Relaxed structures: AgCuNiSn

Films of AgCuNiSn with (010) faces were cut to different thicknesses. Each has the bulk's composition, and bare surfaces. Indices refer to the conventional cell of the ordered crystal (Ama2). The in-plane lattice was held at the bulk's, and all atoms relaxed.

AgCuNiSn (Ama2), relaxed in PBEsol:
{"group": "Ama2", "cell": {"a": 4.33, "b": 8.918, "c": 6.11}, "sites": [["Ag", "4b", 0.25, 0.1198, 0.0018], ["Cu", "4b", 0.25, 0.4034, 0.2183], ["Ni", "4b", 0.25, 0.3988, 0.7875], ["Sn", "4b", 0.25, 0.1672, 0.4923]]}

AgCuNiSn (Ama2), relaxed in r2SCAN+rVV10:
{"group": "Ama2", "cell": {"a": 4.342, "b": 8.911, "c": 6.13}, "sites": [["Ag", "4b", 0.25, 0.1183, 0.0016], ["Cu", "4b", 0.25, 0.4015, 0.2185], ["Ni", "4b", 0.25, 0.3971, 0.7876], ["Sn", "4b", 0.25, 0.1654, 0.4923]]}

The (010) surface of AgCuNiSn (Ama2), 4.5 Å film, relaxed in r2SCAN:
8
Lattice="6.174 0 0 0 4.3578 0 0 0 15.9803" pbc="T T F"
Sn 0.074 1.089 6.381
Ag 3.094 1.089 6.931
Cu 4.872 3.268 7.189
Ni 1.22 3.268 7.273
Ni 1.22 1.089 8.707
Cu 4.872 1.089 8.792
Ag 3.094 3.268 9.049
Sn 0.074 3.268 9.6

The (010) surface of AgCuNiSn (Ama2), 4.5 Å film, relaxed in PBEsol:
8
Lattice="6.1098 0 0 0 4.3303 0 0 0 15.9803" pbc="T T F"
Sn 0.07 1.083 6.396
Ag 3.065 1.083 6.931
Cu 4.8 3.248 7.164
Ni 1.23 3.248 7.261
Ni 1.23 1.083 8.72
Cu 4.8 1.083 8.816
Ag 3.065 3.248 9.049
Sn 0.07 3.248 9.584

The (010) surface of AgCuNiSn (Ama2), 4.5 Å film, relaxed in r2SCAN+rVV10:
8
Lattice="6.1297 0 0 0 4.3424 0 0 0 15.9803" pbc="T T F"
Sn 0.071 1.086 6.385
Ag 3.074 1.086 6.922
Cu 4.827 3.257 7.182
Ni 1.221 3.257 7.27
Ni 1.221 1.086 8.71
Cu 4.827 1.086 8.798
Ag 3.074 3.257 9.059
Sn 0.071 3.257 9.596

The (010) surface of AgCuNiSn (Ama2), 8.9 Å film, relaxed in r2SCAN:
16
Lattice="6.174 0 0 0 4.3578 0 0 0 20.4388" pbc="T T F"
Sn 0.114 1.089 6.457
Ag 3.054 1.089 6.935
Cu 4.865 3.268 7.038
Ni 1.186 3.268 7.25
Cu 4.846 1.089 8.78
Ni 1.305 1.089 8.914
Ag 3.126 3.268 8.972
Sn 0.025 3.268 9.538
Sn 3.112 1.089 10.901
Ag 0.039 1.089 11.467
Ni 4.392 3.268 11.524
Cu 1.759 3.268 11.658
Ni 4.273 1.089 13.189
Cu 1.778 1.089 13.401
Ag 6.141 3.268 13.504
Sn 3.201 3.268 13.982

The (010) surface of AgCuNiSn (Ama2), 8.9 Å film, relaxed in PBEsol:
16
Lattice="6.1098 0 0 0 4.3303 0 0 0 20.4388" pbc="T T F"
Sn 0.107 1.083 6.469
Ag 3.023 1.083 6.945
Cu 4.795 3.248 7.043
Ni 1.201 3.248 7.246
Cu 4.785 1.083 8.796
Ni 1.302 1.083 8.915
Ag 3.094 3.248 9
Sn 0.023 3.248 9.529
Sn 3.078 1.083 10.91
Ag 0.039 1.083 11.438
Ni 4.357 3.248 11.523
Cu 1.73 3.248 11.643
Ni 4.256 1.083 13.193
Cu 1.74 1.083 13.396
Ag 6.078 3.248 13.494
Sn 3.162 3.248 13.97

The (010) surface of AgCuNiSn (Ama2), 8.9 Å film, relaxed in r2SCAN+rVV10:
16
Lattice="6.1297 0 0 0 4.3424 0 0 0 20.4388" pbc="T T F"
Sn 0.108 1.086 6.465
Ag 3.037 1.086 6.936
Cu 4.82 3.257 7.045
Ni 1.189 3.257 7.249
Cu 4.805 1.086 8.793
Ni 1.303 1.086 8.914
Ag 3.103 3.257 8.989
Sn 0.024 3.257 9.532
Sn 3.089 1.086 10.907
Ag 0.038 1.086 11.45
Ni 4.368 3.257 11.525
Cu 1.74 3.257 11.646
Ni 4.254 1.086 13.19
Cu 1.755 1.086 13.393
Ag 6.102 3.257 13.502
Sn 3.172 3.257 13.974

The (010) surface of AgCuNiSn (Ama2), 13.4 Å film, relaxed in r2SCAN:
24
Lattice="6.174 0 0 0 4.3578 0 0 0 24.8972" pbc="T T F"
Sn 0.12 1.089 6.442
Ag 3.045 1.089 6.931
Cu 4.855 3.268 7.036
Ni 1.194 3.268 7.227
Cu 4.844 1.089 8.756
Ni 1.302 1.089 8.911
Ag 3.113 3.268 8.993
Sn 0.006 3.268 9.508
Sn 3.152 1.089 10.945
Ag 0.004 1.089 11.424
Cu 1.765 3.268 11.549
Ni 4.382 3.268 11.536
Cu 1.765 1.089 13.348
Ni 4.382 1.089 13.361
Ag 0.004 3.268 13.473
Sn 3.152 3.268 13.952
Sn 0.006 1.089 15.39
Ag 3.113 1.089 15.904
Ni 1.302 3.268 15.986
Cu 4.844 3.268 16.142
Ni 1.194 1.089 17.67
Cu 4.855 1.089 17.861
Ag 3.045 3.268 17.966
Sn 0.12 3.268 18.455

The (010) surface of AgCuNiSn (Ama2), 13.4 Å film, relaxed in PBEsol:
24
Lattice="6.1098 0 0 0 4.3303 0 0 0 24.8972" pbc="T T F"
Sn 0.11 1.083 6.465
Ag 3.014 1.083 6.947
Cu 4.781 3.248 7.049
Ni 1.211 3.248 7.236
Cu 4.782 1.083 8.777
Ni 1.3 1.083 8.918
Ag 3.083 3.248 9.032
Sn 0.006 3.248 9.51
Sn 3.117 1.083 10.949
Ag 0.004 1.083 11.407
Ni 4.352 3.248 11.55
Cu 1.735 3.248 11.562
Cu 1.735 1.083 13.335
Ni 4.352 1.083 13.347
Ag 0.004 3.248 13.49
Sn 3.117 3.248 13.949
Sn 0.006 1.083 15.387
Ag 3.083 1.083 15.865
Ni 1.3 3.248 15.979
Cu 4.782 3.248 16.12
Ni 1.211 1.083 17.661
Cu 4.781 1.083 17.848
Ag 3.014 3.248 17.95
Sn 0.11 3.248 18.432

The (010) surface of AgCuNiSn (Ama2), 13.4 Å film, relaxed in r2SCAN+rVV10:
24
Lattice="6.1297 0 0 0 4.3424 0 0 0 24.8972" pbc="T T F"
Sn 0.112 1.086 6.461
Ag 3.028 1.086 6.943
Cu 4.807 3.257 7.05
Ni 1.198 3.257 7.237
Cu 4.802 1.086 8.779
Ni 1.301 1.086 8.923
Ag 3.092 3.257 9.017
Sn 0.006 3.257 9.51
Sn 3.127 1.086 10.955
Ag 0.005 1.086 11.419
Ni 4.359 3.257 11.541
Cu 1.745 3.257 11.552
Cu 1.745 1.086 13.345
Ni 4.359 1.086 13.356
Ag 0.005 3.257 13.478
Sn 3.127 3.257 13.943
Sn 0.006 1.086 15.387
Ag 3.092 1.086 15.88
Ni 1.301 3.257 15.974
Cu 4.802 3.257 16.119
Ni 1.198 1.086 17.66
Cu 4.807 1.086 17.848
Ag 3.028 3.257 17.954
Sn 0.112 3.257 18.437
